Relaxed structures: TaSbO5

The Sb and Ta atoms of TaSbO5 were arranged in different patterns on the sites that they share. All patterns used one cell of 14 atoms with 4 of these sites, and the atoms and the lattice relaxed.

TaSbO5 (Amm2), relaxed in PBE (Quantum ESPRESSO):
{"group": "Amm2", "cell": {"a": 3.861, "b": 3.892, "c": 13.15}, "sites": [["O", "2a", 0, 0, 0.0006], ["O", "2a", 0, 0, 0.3116], ["O", "2a", 0, 0, 0.6873], ["O", "2b", 0.5, 0, 0.1494], ["O", "2b", 0.5, 0, 0.8582], ["Sb", "2a", 0, 0, 0.8507], ["Ta", "2a", 0, 0, 0.1423]]}
